Relaxed structures: SrPbSe2

Films of SrPbSe2 with (110) faces were cut to different thicknesses. Each has the bulk's composition, and bare surfaces. Indices refer to the conventional cell of the ordered crystal (P4/mmm). On the cubic axes of the simpler crystal in which Sr and Pb aren't told apart, (110) is of the type {100}. The in-plane lattice was held at the bulk's, and all atoms relaxed.

The (110) surface of SrPbSe2 (P4/mmm), 9.2 Å film, relaxed in HSE06:
12
Lattice="6.2104 0 0 0 6.2227 0 0 0 19.1463" pbc="T T F"
Se 0 0 6.471
Sr 0 3.111 6.515
Se 3.105 3.111 6.475
Pb 3.105 0 6.61
Sr 0 0 9.573
Se 3.105 0 9.573
Se 0 3.111 9.573
Pb 3.105 3.111 9.573
Pb 3.105 0 12.536
Sr 0 3.111 12.631
Se 0 0 12.675
Se 3.105 3.111 12.671

The (110) surface of SrPbSe2 (P4/mmm), 9.2 Å film, relaxed in PBEsol:
12
Lattice="6.1407 0 0 0 6.1522 0 0 0 19.1463" pbc="T T F"
Se 0 0 6.5
Sr 0 3.076 6.545
Se 3.07 3.076 6.5
Pb 3.07 0 6.637
Sr 0 0 9.573
Se 3.07 0 9.573
Se 0 3.076 9.573
Pb 3.07 3.076 9.573
Pb 3.07 0 12.509
Se 0 0 12.646
Sr 0 3.076 12.601
Se 3.07 3.076 12.647

The (110) surface of SrPbSe2 (P4/mmm), 9.2 Å film, relaxed in r2SCAN:
12
Lattice="6.2179 0 0 0 6.228 0 0 0 19.1463" pbc="T T F"
Se 0 0 6.471
Sr 0 3.114 6.509
Se 3.109 3.114 6.474
Pb 3.109 0 6.609
Sr 0 0 9.573
Se 3.109 0 9.573
Se 0 3.114 9.573
Pb 3.109 3.114 9.573
Pb 3.109 0 12.538
Sr 0 3.114 12.637
Se 0 0 12.675
Se 3.109 3.114 12.672

The (110) surface of SrPbSe2 (P4/mmm), 12.3 Å film, relaxed in HSE06:
16
Lattice="6.2104 0 0 0 6.2227 0 0 0 22.2195" pbc="T T F"
Se 0 0 6.425
Sr 0 3.111 6.492
Se 3.105 3.111 6.468
Pb 3.105 0 6.578
Se 3.105 0 9.445
Pb 3.105 3.111 9.383
Sr 0 0 9.516
Se 0 3.111 9.54
Se 0 0 12.68
Sr 0 3.111 12.703
Pb 3.105 0 12.836
Se 3.105 3.111 12.775
Pb 3.105 3.111 15.641
Sr 0 0 15.727
Se 3.105 0 15.752
Se 0 3.111 15.794

The (110) surface of SrPbSe2 (P4/mmm), 12.3 Å film, relaxed in PBEsol:
16
Lattice="6.1407 0 0 0 6.1522 0 0 0 22.2195" pbc="T T F"
Se 0 0 6.486
Sr 0 3.076 6.54
Se 3.07 3.076 6.502
Pb 3.07 0 6.65
Pb 3.07 3.076 9.433
Sr 0 0 9.542
Se 3.07 0 9.522
Se 0 3.076 9.557
Se 0 0 12.662
Sr 0 3.076 12.678
Se 3.07 3.076 12.697
Pb 3.07 0 12.787
Pb 3.07 3.076 15.569
Sr 0 0 15.679
Se 3.07 0 15.717
Se 0 3.076 15.734

The (110) surface of SrPbSe2 (P4/mmm), 12.3 Å film, relaxed in r2SCAN:
16
Lattice="6.2179 0 0 0 6.228 0 0 0 22.2195" pbc="T T F"
Se 0 0 6.427
Sr 0 3.114 6.486
Se 3.109 3.114 6.466
Pb 3.109 0 6.578
Pb 3.109 3.114 9.39
Sr 0 0 9.52
Se 3.109 0 9.451
Se 0 3.114 9.541
Se 0 0 12.678
Sr 0 3.114 12.699
Pb 3.109 0 12.829
Se 3.109 3.114 12.768
Pb 3.109 3.114 15.641
Sr 0 0 15.733
Se 3.109 0 15.753
Se 0 3.114 15.792

The (110) surface of SrPbSe2 (P4/mmm), 15.4 Å film, relaxed in HSE06:
20
Lattice="6.2104 0 0 0 6.2227 0 0 0 25.2926" pbc="T T F"
Se 0 0 6.42
Se 3.105 3.111 6.44
Sr 0 3.111 6.469
Pb 3.105 0 6.577
Pb 3.105 3.111 9.448
Sr 0 0 9.502
Se 3.105 0 9.496
Se 0 3.111 9.52
Se 0 0 12.646
Pb 3.105 0 12.646
Sr 0 3.111 12.646
Se 3.105 3.111 12.646
Sr 0 0 15.79
Se 3.105 0 15.797
Se 0 3.111 15.772
Pb 3.105 3.111 15.845
Pb 3.105 0 18.716
Sr 0 3.111 18.824
Se 0 0 18.873
Se 3.105 3.111 18.852

The (110) surface of SrPbSe2 (P4/mmm), 15.4 Å film, relaxed in PBEsol:
20
Lattice="6.1407 0 0 0 6.1522 0 0 0 25.2926" pbc="T T F"
Se 0 0 6.485
Sr 0 3.076 6.532
Se 3.07 3.076 6.495
Pb 3.07 0 6.644
Sr 0 0 9.538
Se 3.07 0 9.55
Pb 3.07 3.076 9.495
Se 0 3.076 9.555
Se 0 0 12.646
Pb 3.07 0 12.646
Sr 0 3.076 12.646
Se 3.07 3.076 12.646
Se 3.07 0 15.743
Se 0 3.076 15.738
Sr 0 0 15.755
Pb 3.07 3.076 15.798
Pb 3.07 0 18.649
Se 0 0 18.807
Sr 0 3.076 18.761
Se 3.07 3.076 18.797

The (110) surface of SrPbSe2 (P4/mmm), 15.4 Å film, relaxed in r2SCAN:
20
Lattice="6.2179 0 0 0 6.228 0 0 0 25.2926" pbc="T T F"
Se 0 0 6.418
Se 3.109 3.114 6.437
Sr 0 3.114 6.461
Pb 3.109 0 6.574
Pb 3.109 3.114 9.449
Sr 0 0 9.503
Se 3.109 0 9.496
Se 0 3.114 9.519
Se 0 0 12.646
Pb 3.109 0 12.646
Sr 0 3.114 12.646
Se 3.109 3.114 12.646
Sr 0 0 15.79
Se 3.109 0 15.796
Se 0 3.114 15.773
Pb 3.109 3.114 15.843
Pb 3.109 0 18.719
Sr 0 3.114 18.832
Se 0 0 18.875
Se 3.109 3.114 18.855

The (110) surface of SrPbSe2 (P4/mmm), 18.4 Å film, relaxed in HSE06:
24
Lattice="6.2104 0 0 0 6.2227 0 0 0 28.3658" pbc="T T F"
Se 0 0 6.373
Sr 0 3.111 6.432
Se 3.105 3.111 6.408
Pb 3.105 0 6.526
Pb 3.105 3.111 9.345
Se 3.105 0 9.404
Sr 0 0 9.463
Se 0 3.111 9.481
Se 0 0 12.623
Sr 0 3.111 12.618
Pb 3.105 0 12.726
Se 3.105 3.111 12.687
Pb 3.105 3.111 15.64
Sr 0 0 15.748
Se 3.105 0 15.679
Se 0 3.111 15.743
Se 0 0 18.885
Sr 0 3.111 18.902
Pb 3.105 0 19.021
Se 3.105 3.111 18.962
Pb 3.105 3.111 21.839
Sr 0 0 21.934
Se 3.105 0 21.958
Se 0 3.111 21.993

The (110) surface of SrPbSe2 (P4/mmm), 18.4 Å film, relaxed in PBEsol:
24
Lattice="6.1407 0 0 0 6.1522 0 0 0 28.3658" pbc="T T F"
Se 0 0 6.473
Sr 0 3.076 6.521
Se 3.07 3.076 6.487
Pb 3.07 0 6.638
Pb 3.07 3.076 9.443
Sr 0 0 9.528
Se 3.07 0 9.521
Se 0 3.076 9.541
Se 0 0 12.643
Sr 0 3.076 12.637
Pb 3.07 0 12.719
Se 3.07 3.076 12.669
Pb 3.07 3.076 15.647
Sr 0 0 15.729
Se 3.07 0 15.696
Se 0 3.076 15.722
Se 0 0 18.824
Sr 0 3.076 18.837
Se 3.07 3.076 18.845
Pb 3.07 0 18.922
Pb 3.07 3.076 21.728
Sr 0 0 21.845
Se 3.07 0 21.879
Se 0 3.076 21.893

The (110) surface of SrPbSe2 (P4/mmm), 18.4 Å film, relaxed in r2SCAN:
24
Lattice="6.2179 0 0 0 6.228 0 0 0 28.3658" pbc="T T F"
Se 0 0 6.375
Sr 0 3.114 6.426
Se 3.109 3.114 6.405
Pb 3.109 0 6.525
Se 3.109 0 9.409
Pb 3.109 3.114 9.351
Sr 0 0 9.466
Se 0 3.114 9.483
Se 0 0 12.621
Sr 0 3.114 12.617
Pb 3.109 0 12.719
Se 3.109 3.114 12.682
Pb 3.109 3.114 15.646
Sr 0 0 15.749
Se 3.109 0 15.683
Se 0 3.114 15.744
Se 0 0 18.883
Sr 0 3.114 18.9
Pb 3.109 0 19.014
Se 3.109 3.114 18.957
Pb 3.109 3.114 21.841
Sr 0 0 21.94
Se 3.109 0 21.96
Se 0 3.114 21.991
